Relaxed structures: GeSi3O8

In GeSi3O8, every Ge atom was replaced by Ti, Zr, Sn or Hf. Each began in the structure of GeSi3O8, and the atoms and the lattice relaxed within its symmetry.

GeSi3O8 (R3m), unstable to distortion according to a learned potential, relaxed in revPBE (SIESTA):
{"group": "R3m", "cell": {"a": 5.403, "c": 26.585}, "sites": [["Ge", "3a", 0, 0, 0.7509], ["O", "3a", 0, 0, 0.3111], ["O", "3a", 0, 0, 0.8165], ["O", "9b", 0.01, 0.505, 0.06], ["O", "9b", 0.1667, 0.3334, 0.8972], ["Si", "3a", 0, 0, 0.2499], ["Si", "3a", 0, 0, 0.3723], ["Si", "3a", 0, 0, 0.8778]]}

TiSi3O8 (R3m), unstable to distortion according to a learned potential, relaxed in revPBE (SIESTA):
{"group": "R3m", "cell": {"a": 5.436, "c": 27.212}, "sites": [["O", "3a", 0, 0, 0.31], ["O", "3a", 0, 0, 0.8191], ["O", "9b", 0, 0.5, 0.5649], ["O", "9b", 0.0128, 0.5064, 0.0584], ["Si", "3a", 0, 0, 0.25], ["Si", "3a", 0, 0, 0.3697], ["Si", "3a", 0, 0, 0.8792], ["Ti", "3a", 0, 0, 0.7519]]}

ZrSi3O8 (R3m), unstable to distortion according to a learned potential, relaxed in revPBE (SIESTA):
{"group": "R3m", "cell": {"a": 5.505, "c": 28.215}, "sites": [["O", "3a", 0, 0, 0.3086], ["O", "3a", 0, 0, 0.8242], ["O", "9b", 0.0199, 0.5099, 0.0548], ["O", "9b", 0.1668, 0.3337, 0.9001], ["Si", "3a", 0, 0, 0.2508], ["Si", "3a", 0, 0, 0.3661], ["Si", "3a", 0, 0, 0.8822], ["Zr", "3a", 0, 0, 0.7536]]}

SnSi3O8 (R3m), unstable to distortion according to a learned potential, relaxed in revPBE (SIESTA):
{"group": "R3m", "cell": {"a": 5.496, "c": 27.918}, "sites": [["O", "3a", 0, 0, 0.1761], ["O", "3a", 0, 0, 0.6906], ["O", "9b", 0.0008, 0.5004, 0.4336], ["O", "9b", 0.1741, 0.3483, 0.2797], ["Si", "3a", 0, 0, 0.1172], ["Si", "3a", 0, 0, 0.632], ["Si", "3a", 0, 0, 0.7485], ["Sn", "3a", 0, 0, 0.2455]]}

HfSi3O8 (R3m), unstable to distortion according to a learned potential, relaxed in revPBE (SIESTA):
{"group": "R3m", "cell": {"a": 5.504, "c": 28.049}, "sites": [["Hf", "3a", 0, 0, 0.7533], ["O", "3a", 0, 0, 0.3088], ["O", "3a", 0, 0, 0.8236], ["O", "9b", 0.0198, 0.5099, 0.0552], ["O", "9b", 0.1668, 0.3337, 0.8998], ["Si", "3a", 0, 0, 0.2507], ["Si", "3a", 0, 0, 0.3667], ["Si", "3a", 0, 0, 0.8819]]}

ZrSi3O8 (R3m), held on the lattice of GeSi3O8, relaxed in PBEsol (VASP):
{"group": "R3m", "cell": {"a": 5.34, "c": 26.24}, "sites": [["O", "3a", 0, 0, 0.3079], ["O", "3a", 0, 0, 0.8252], ["O", "9b", 0.0189, 0.5095, 0.0543], ["O", "9b", 0.1669, 0.3339, 0.8999], ["Si", "3a", 0, 0, 0.2488], ["Si", "3a", 0, 0, 0.3667], ["Si", "3a", 0, 0, 0.8848], ["Zr", "3a", 0, 0, 0.7539]]}

ZrSi3O8 (R3m), held on the lattice of GeSi3O8, relaxed in revPBE (SIESTA):
{"group": "R3m", "cell": {"a": 5.403, "c": 26.584}, "sites": [["O", "3a", 0, 0, 0.1752], ["O", "3a", 0, 0, 0.6919], ["O", "9b", 0.0005, 0.5003, 0.4335], ["O", "9b", 0.1763, 0.3526, 0.2788], ["Si", "3a", 0, 0, 0.1157], ["Si", "3a", 0, 0, 0.6331], ["Si", "3a", 0, 0, 0.7509], ["Zr", "3a", 0, 0, 0.2463]]}
